Relaxed structures: Sc5SiSe4

Films of Sc5SiSe4 with (100) faces were cut to different thicknesses. Each has the bulk's composition, and bare surfaces. Indices refer to the conventional cell of the ordered crystal (I4/m). On the cubic axes of the simpler crystal in which Si and Se aren't told apart, (100) is of the type {310}. The in-plane lattice was held at the bulk's, and all atoms relaxed.

The (100) surface of Sc5SiSe4 (I4/m), 4.3 Å film, relaxed in r2SCAN:
10
Lattice="8.6681 0 0 0 5.4511 0 0 0 16.6131" pbc="T T F"
Se 8.07 0 6.344
Sc 8.069 2.726 6.812
Se 1.859 2.726 7.42
Sc 1.759 0 7.855
Si 4.334 0 8.307
Sc 4.334 2.726 8.307
Sc 6.909 0 8.758
Se 6.809 2.726 9.193
Sc 0.599 2.726 9.801
Se 0.598 0 10.269

The (100) surface of Sc5SiSe4 (I4/m), 4.3 Å film, relaxed in PBEsol:
10
Lattice="8.5515 0 0 0 5.3889 0 0 0 16.6131" pbc="T T F"
Se 7.919 0 6.362
Sc 7.927 2.694 6.83
Se 1.829 2.694 7.397
Sc 1.71 0 7.825
Si 4.276 0 8.307
Sc 4.276 2.694 8.307
Sc 6.842 0 8.788
Se 6.722 2.694 9.216
Sc 0.624 2.694 9.783
Se 0.632 0 10.251

The (100) surface of Sc5SiSe4 (I4/m), 8.6 Å film, relaxed in r2SCAN:
20
Lattice="8.6681 0 0 0 5.4511 0 0 0 20.8889" pbc="T T F"
Se 7.928 0 6.432
Sc 7.994 2.726 6.859
Se 1.8 2.726 7.408
Sc 1.776 0 7.603
Si 4.337 0 8.1
Sc 4.273 2.726 8.395
Sc 6.768 0 8.998
Se 6.929 2.726 9.223
Se 0.827 0 10.011
Sc 0.833 2.726 10.133
Sc 3.501 0 10.756
Se 3.507 2.726 10.878
Se 6.073 0 11.666
Sc 6.234 2.726 11.89
Sc 0.061 0 12.494
Si 8.665 2.726 12.789
Sc 2.559 2.726 13.285
Se 2.534 0 13.481
Sc 5.008 0 14.029
Se 5.074 2.726 14.457

The (100) surface of Sc5SiSe4 (I4/m), 8.6 Å film, relaxed in PBEsol:
20
Lattice="8.5515 0 0 0 5.3889 0 0 0 20.8889" pbc="T T F"
Se 7.797 0 6.469
Sc 7.87 2.694 6.903
Se 1.785 2.694 7.435
Sc 1.731 0 7.634
Si 4.289 0 8.126
Sc 4.232 2.694 8.417
Sc 6.723 0 9.038
Se 6.834 2.694 9.249
Se 0.817 0 10.025
Sc 0.825 2.694 10.112
Sc 3.45 0 10.777
Se 3.459 2.694 10.864
Se 5.993 0 11.64
Sc 6.104 2.694 11.851
Sc 0.043 0 12.472
Si 8.538 2.694 12.763
Sc 2.544 2.694 13.255
Se 2.491 0 13.454
Sc 4.958 0 13.986
Se 5.03 2.694 14.419

The (100) surface of Sc5SiSe4 (I4/m), 12.8 Å film, relaxed in r2SCAN:
30
Lattice="8.6681 0 0 0 5.4511 0 0 0 25.1647" pbc="T T F"
Se 7.944 0 6.368
Sc 7.987 2.726 6.774
Se 1.801 2.726 7.356
Sc 1.762 0 7.579
Si 4.333 0 8.066
Sc 4.263 2.726 8.392
Sc 6.79 0 8.913
Se 6.931 2.726 9.128
Se 0.826 0 10.017
Sc 0.832 2.726 10.068
Sc 3.565 0 10.66
Se 3.475 2.726 10.917
Se 6.053 0 11.729
Sc 6.211 2.726 11.708
Sc 0 0 12.582
Si 0 2.726 12.582
Se 2.615 0 13.436
Sc 2.457 2.726 13.457
Se 5.193 2.726 14.248
Sc 5.103 0 14.505
Se 7.842 0 15.148
Sc 7.836 2.726 15.096
Se 1.737 2.726 16.036
Sc 1.878 0 16.251
Sc 4.405 2.726 16.773
Si 4.335 0 17.098
Sc 6.906 0 17.585
Se 6.867 2.726 17.809
Sc 0.681 2.726 18.391
Se 0.724 0 18.797

The (100) surface of Sc5SiSe4 (I4/m), 12.8 Å film, relaxed in PBEsol:
30
Lattice="8.5515 0 0 0 5.3889 0 0 0 25.1647" pbc="T T F"
Se 7.805 0 6.444
Sc 7.87 2.694 6.844
Se 1.79 2.694 7.397
Sc 1.716 0 7.639
Si 4.284 0 8.116
Sc 4.214 2.694 8.447
Sc 6.723 0 9.002
Se 6.839 2.694 9.181
Se 0.809 0 10.056
Sc 0.839 2.694 10.068
Sc 3.509 0 10.705
Se 3.425 2.694 10.938
Sc 6.092 2.694 11.714
Se 5.975 0 11.753
Sc 0 0 12.582
Si 0 2.694 12.582
Se 2.577 0 13.412
Sc 2.459 2.694 13.45
Se 5.126 2.694 14.227
Sc 5.043 0 14.46
Se 7.742 0 15.109
Sc 7.713 2.694 15.097
Se 1.712 2.694 15.984
Sc 1.828 0 16.163
Sc 4.338 2.694 16.717
Si 4.268 0 17.048
Sc 6.836 0 17.526
Se 6.762 2.694 17.767
Sc 0.682 2.694 18.321
Se 0.747 0 18.72

The (100) surface of Sc5SiSe4 (I4/m), 17.1 Å film, relaxed in r2SCAN:
40
Lattice="8.6681 0 0 0 5.4511 0 0 0 29.4405" pbc="T T F"
Se 7.944 0 6.354
Sc 7.996 2.726 6.764
Se 1.812 2.726 7.319
Sc 1.764 0 7.563
Si 4.33 0 8.059
Sc 4.259 2.726 8.385
Sc 6.789 0 8.896
Se 6.929 2.726 9.107
Se 0.818 0 9.992
Sc 0.842 2.726 10.029
Sc 3.54 0 10.655
Se 3.477 2.726 10.89
Se 6.049 0 11.689
Sc 6.201 2.726 11.685
Si 8.667 2.726 12.539
Sc 8.662 0 12.567
Se 2.628 0 13.372
Sc 2.452 2.726 13.386
Se 5.182 2.726 14.258
Sc 5.14 0 14.444
Sc 7.862 2.726 14.996
Se 7.82 0 15.182
Sc 1.882 0 16.054
Se 1.706 2.726 16.068
Si 4.335 0 16.902
Sc 4.34 2.726 16.873
Sc 6.802 0 17.755
Se 6.953 2.726 17.752
Se 0.857 0 18.55
Sc 0.794 2.726 18.786
Sc 3.492 0 19.412
Se 3.516 2.726 19.449
Se 6.073 0 20.334
Sc 6.213 2.726 20.545
Sc 0.075 0 21.056
Si 0.004 2.726 21.381
Sc 2.571 2.726 21.878
Se 2.522 0 22.122
Sc 5.006 0 22.676
Se 5.058 2.726 23.087

The (100) surface of Sc5SiSe4 (I4/m), 17.1 Å film, relaxed in PBEsol:
40
Lattice="8.5515 0 0 0 5.3889 0 0 0 29.4405" pbc="T T F"
Se 7.809 0 6.459
Sc 7.88 2.694 6.864
Se 1.803 2.694 7.388
Sc 1.72 0 7.652
Si 4.283 0 8.135
Sc 4.21 2.694 8.47
Sc 6.723 0 9.011
Se 6.84 2.694 9.191
Se 0.801 0 10.062
Sc 0.854 2.694 10.056
Sc 3.481 0 10.72
Se 3.429 2.694 10.945
Se 5.972 0 11.735
Sc 6.084 2.694 11.723
Sc 8.55 0 12.599
Si 0.001 2.694 12.564
Se 2.594 0 13.378
Sc 2.451 2.694 13.426
Se 5.115 2.694 14.268
Sc 5.077 0 14.421
Sc 7.751 2.694 15.02
Se 7.713 0 15.172
Sc 1.825 0 16.015
Se 1.682 2.694 16.062
Sc 4.277 2.694 16.842
Si 4.275 0 16.877
Sc 6.743 0 17.717
Se 6.856 2.694 17.705
Se 0.847 0 18.495
Sc 0.795 2.694 18.721
Sc 3.422 0 19.385
Se 3.475 2.694 19.379
Se 5.988 0 20.249
Sc 6.104 2.694 20.43
Sc 0.066 0 20.97
Si 8.544 2.694 21.306
Sc 2.556 2.694 21.789
Se 2.473 0 22.053
Sc 4.947 0 22.577
Se 5.019 2.694 22.982
